Relaxed structures: SrTa2O6

Shear strain was applied to SrTa2O6 between [100] and [010]. The strain is the decrease of the right angle between them, in hundredths of a radian. Indices refer to the conventional cell of the ordered crystal (C2/m). Only the atoms relaxed in the strained cells.

SrTa2O6 (C2/m), relaxed in r2SCAN+D3(BJ)+SOC (our DFT code):
{"group": "C2/m", "cell": {"a": 9.941, "b": 3.855, "c": 7.518, "beta": 114.77}, "sites": [["O", "4i", 0.012, 0, 0.6753], ["O", "4i", 0.1744, 0.5, 0.1374], ["O", "4i", 0.1994, 0.5, 0.564], ["Sr", "2a", 0, 0, 0], ["Ta", "4i", 0.1762, 0, 0.618]]}

SrTa2O6 (C2/m), relaxed in r2SCAN-L (VASP):
{"group": "C2/m", "cell": {"a": 10.015, "b": 3.878, "c": 7.559, "beta": 114.99}, "sites": [["O", "4i", 0.0122, 0, 0.6755], ["O", "4i", 0.1737, 0.5, 0.1378], ["O", "4i", 0.1994, 0.5, 0.5634], ["Sr", "2a", 0, 0, 0], ["Ta", "4i", 0.1759, 0, 0.6164]]}

SrTa2O6 (C2/m), +1.2% shear strain between [100] and [010], relaxed in r2SCAN (our DFT code):
{"group": "P-1", "cell": {"a": 3.864, "b": 5.331, "c": 7.346, "alpha": 71.19, "beta": 74.93, "gamma": 69.44}, "sites": [["O", "2i", 0.0134, 0.6493, 0.3248], ["O", "2i", 0.299, 0.8353, 0.5637], ["O", "2i", 0.3279, 0.2087, 0.1396], ["Sr", "1a", 0, 0, 0], ["Ta", "2i", 0.1787, 0.2648, 0.3829]]}

SrTa2O6 (C2/m), +1.2% shear strain between [100] and [010], relaxed in PBEsol (our DFT code):
{"group": "P-1", "cell": {"a": 3.858, "b": 5.326, "c": 7.296, "alpha": 71.36, "beta": 74.84, "gamma": 69.45}, "sites": [["O", "2i", 0.0135, 0.6497, 0.3239], ["O", "2i", 0.2989, 0.8358, 0.5635], ["O", "2i", 0.3299, 0.206, 0.1384], ["Sr", "1a", 0, 0, 0], ["Ta", "2i", 0.1786, 0.2642, 0.3837]]}

SrTa2O6 (C2/m), +1.2% shear strain between [100] and [010], relaxed in r2SCAN+D3(BJ)+SOC (our DFT code):
{"group": "P-1", "cell": {"a": 3.855, "b": 5.31, "c": 7.317, "alpha": 71.07, "beta": 74.9, "gamma": 69.4}, "sites": [["O", "2i", 0.0124, 0.6513, 0.3248], ["O", "2i", 0.299, 0.835, 0.564], ["O", "2i", 0.3277, 0.2116, 0.1374], ["Sr", "1a", 0, 0, 0], ["Ta", "2i", 0.1788, 0.2655, 0.382]]}

SrTa2O6 (C2/m), +1.2% shear strain between [100] and [010], relaxed in r2SCAN-L (VASP):
{"group": "P-1", "cell": {"a": 3.878, "b": 5.348, "c": 7.342, "alpha": 71.15, "beta": 74.86, "gamma": 69.43}, "sites": [["O", "2i", 0.0125, 0.6511, 0.3245], ["O", "2i", 0.2991, 0.8354, 0.5634], ["O", "2i", 0.3284, 0.2097, 0.1378], ["Sr", "1a", 0, 0, 0], ["Ta", "2i", 0.1785, 0.2646, 0.3836]]}

SrTa2O6 (C2/m), +1.2% shear strain between [100] and [010], relaxed in HSE06 (our DFT code):
{"group": "P-1", "cell": {"a": 3.865, "b": 5.346, "c": 7.336, "alpha": 71.41, "beta": 74.9, "gamma": 69.5}, "sites": [["O", "2i", 0.0145, 0.6463, 0.3252], ["O", "2i", 0.2986, 0.837, 0.5629], ["O", "2i", 0.3282, 0.2052, 0.1424], ["Sr", "1a", 0, 0, 0], ["Ta", "2i", 0.1783, 0.2636, 0.3847]]}

SrTa2O6 (C2/m), +2.4% shear strain between [100] and [010], relaxed in r2SCAN (our DFT code):
{"group": "P-1", "cell": {"a": 3.864, "b": 5.309, "c": 7.341, "alpha": 71.34, "beta": 75.09, "gamma": 70.04}, "sites": [["O", "2i", 0.0138, 0.6493, 0.3248], ["O", "2i", 0.2975, 0.8354, 0.5637], ["O", "2i", 0.33, 0.2088, 0.1396], ["Sr", "1a", 0, 0, 0], ["Ta", "2i", 0.1812, 0.2649, 0.3829]]}

SrTa2O6 (C2/m), +2.4% shear strain between [100] and [010], relaxed in PBEsol (our DFT code):
{"group": "P-1", "cell": {"a": 3.859, "b": 5.304, "c": 7.29, "alpha": 71.51, "beta": 75.0, "gamma": 70.05}, "sites": [["O", "2i", 0.0139, 0.6497, 0.3238], ["O", "2i", 0.2974, 0.8359, 0.5636], ["O", "2i", 0.332, 0.2061, 0.1384], ["Sr", "1a", 0, 0, 0], ["Ta", "2i", 0.1811, 0.2642, 0.3837]]}

SrTa2O6 (C2/m), +2.4% shear strain between [100] and [010], relaxed in r2SCAN+D3(BJ)+SOC (our DFT code):
{"group": "P-1", "cell": {"a": 3.856, "b": 5.288, "c": 7.312, "alpha": 71.21, "beta": 75.06, "gamma": 70.0}, "sites": [["O", "2i", 0.0128, 0.6512, 0.3247], ["O", "2i", 0.2975, 0.835, 0.5641], ["O", "2i", 0.3298, 0.2116, 0.1374], ["Sr", "1a", 0, 0, 0], ["Ta", "2i", 0.1814, 0.2655, 0.382]]}

SrTa2O6 (C2/m), +2.4% shear strain between [100] and [010], relaxed in r2SCAN-L (VASP):
{"group": "P-1", "cell": {"a": 3.878, "b": 5.326, "c": 7.337, "alpha": 71.3, "beta": 75.02, "gamma": 70.03}, "sites": [["O", "2i", 0.0129, 0.651, 0.3245], ["O", "2i", 0.2976, 0.8355, 0.5634], ["O", "2i", 0.3306, 0.2098, 0.1379], ["Sr", "1a", 0, 0, 0], ["Ta", "2i", 0.181, 0.2647, 0.3836]]}

SrTa2O6 (C2/m), +2.4% shear strain between [100] and [010], relaxed in HSE06 (our DFT code):
{"group": "P-1", "cell": {"a": 3.865, "b": 5.324, "c": 7.331, "alpha": 71.56, "beta": 75.06, "gamma": 70.1}, "sites": [["O", "2i", 0.0148, 0.6462, 0.3252], ["O", "2i", 0.2971, 0.8371, 0.563], ["O", "2i", 0.3302, 0.2052, 0.1424], ["Sr", "1a", 0, 0, 0], ["Ta", "2i", 0.1808, 0.2636, 0.3847]]}

SrTa2O6 (C2/m), +3.6% shear strain between [100] and [010], relaxed in r2SCAN (our DFT code):
{"group": "P-1", "cell": {"a": 3.865, "b": 5.288, "c": 7.335, "alpha": 71.48, "beta": 75.25, "gamma": 70.64}, "sites": [["O", "2i", 0.0143, 0.6492, 0.3247], ["O", "2i", 0.296, 0.8356, 0.5637], ["O", "2i", 0.3321, 0.2088, 0.1397], ["Sr", "1a", 0, 0, 0], ["Ta", "2i", 0.1837, 0.2649, 0.383]]}

SrTa2O6 (C2/m), +3.6% shear strain between [100] and [010], relaxed in PBEsol (our DFT code):
{"group": "P-1", "cell": {"a": 3.859, "b": 5.283, "c": 7.284, "alpha": 71.66, "beta": 75.16, "gamma": 70.66}, "sites": [["O", "2i", 0.0143, 0.6496, 0.3238], ["O", "2i", 0.2958, 0.836, 0.5636], ["O", "2i", 0.3341, 0.2061, 0.1384], ["Sr", "1a", 0, 0, 0], ["Ta", "2i", 0.1837, 0.2643, 0.3837]]}

SrTa2O6 (C2/m), +3.6% shear strain between [100] and [010], relaxed in r2SCAN+D3(BJ)+SOC (our DFT code):
{"group": "P-1", "cell": {"a": 3.856, "b": 5.267, "c": 7.306, "alpha": 71.36, "beta": 75.22, "gamma": 70.6}, "sites": [["O", "2i", 0.0132, 0.6512, 0.3247], ["O", "2i", 0.296, 0.8352, 0.5641], ["O", "2i", 0.332, 0.2117, 0.1374], ["Sr", "1a", 0, 0, 0], ["Ta", "2i", 0.1839, 0.2656, 0.3821]]}

SrTa2O6 (C2/m), +3.6% shear strain between [100] and [010], relaxed in r2SCAN-L (VASP):
{"group": "P-1", "cell": {"a": 3.878, "b": 5.305, "c": 7.331, "alpha": 71.45, "beta": 75.19, "gamma": 70.64}, "sites": [["O", "2i", 0.0132, 0.651, 0.3245], ["O", "2i", 0.2961, 0.8356, 0.5635], ["O", "2i", 0.3327, 0.2099, 0.1379], ["Sr", "1a", 0, 0, 0], ["Ta", "2i", 0.1835, 0.2647, 0.3836]]}

SrTa2O6 (C2/m), +3.6% shear strain between [100] and [010], relaxed in HSE06 (our DFT code):
{"group": "P-1", "cell": {"a": 3.865, "b": 5.303, "c": 7.325, "alpha": 71.71, "beta": 75.22, "gamma": 70.7}, "sites": [["O", "2i", 0.0151, 0.6462, 0.3251], ["O", "2i", 0.2955, 0.8372, 0.563], ["O", "2i", 0.3322, 0.2053, 0.1425], ["Sr", "1a", 0, 0, 0], ["Ta", "2i", 0.1832, 0.2636, 0.3847]]}
